KNa2VO8 (I-42m)

KNa2VO8 was modelled from K3VO8 (I-42m) by replacing 66.7% of the K by Na in an ordered pattern.

Our DFT code relaxed the cell in r2SCAN, with our DFT code's soft PAW datasets, plane waves to 500 eV, Gaussian smearing of 0.02 eV. That geometry also served for the hybrid HSE06 (VASP). A copy was also relaxed with PBEsol (our DFT code).

Computing times, on virtual CPUs of a shared AMD EPYC server
Method | k-points | One run
r2SCAN (our DFT code) | 6×6×6 | 44 s on 1 CPU
PBEsol (our DFT code) | 6×6×6 | 27 s on 1 CPU
HSE06 (VASP) | 3×3×3 | not given
DD-RSH-CAM (our DFT code) | 3×3×3 | 51 s on 1 CPU
One run is the wall time to compute the 12-atom cell from scratch, at fixed geometry with those k-points, plus any analysis of its bands, orbitals and charges, which differs between methods. One run of DD-RSH-CAM (our DFT code) leaves out the run for its permittivity.

The crystal is tetragonal (I-42m). Its primitive cell in POSCAR format:
KNa2VO8
1.0
-3.1601 3.1601 3.8047
3.1601 -3.1601 3.8047
3.1601 3.1601 -3.8047
O K Na V
8 1 2 1
Direct
0.4707 0.4707 0.3029
0.5293 0.8322 0
0.1678 0.1678 0.6971
0.8322 0.5293 0
0.7081 0.7081 0.4243
0.2919 0.7162 0
0.2838 0.2838 0.5757
0.7162 0.2919 0
0 0 0
0.75 0.25 0.5
0.25 0.75 0.5
0.5 0.5 0

Property | Method and value
Band gap (eV) | r2SCAN gives 1.61, HSE06 gives 3.15, PBEsol gives 1.27
Formation energy (eV/atom) | r2SCAN gives −1.366, PBEsol gives −1.311
Volume per atom (Å³) | r2SCAN gives 12.67, PBEsol gives 12.71
Harmonic-mean electron mass (m_e) | r2SCAN gives 2.694, PBEsol gives 2.433

In r2SCAN the gap is indirect; the valence edge is mainly O p; the conduction edge is mainly V d. The hybrid DD-RSH-CAM in our DFT code disagrees on the band gap, giving 6.07 eV. Local-orbital LDA+U in the program SIESTA disagrees on the volume per atom, giving 11.76 Å³.

At 0 K, r2SCAN finds it unstable, with imaginary vibration at the zone centre (down to 49i cm⁻¹).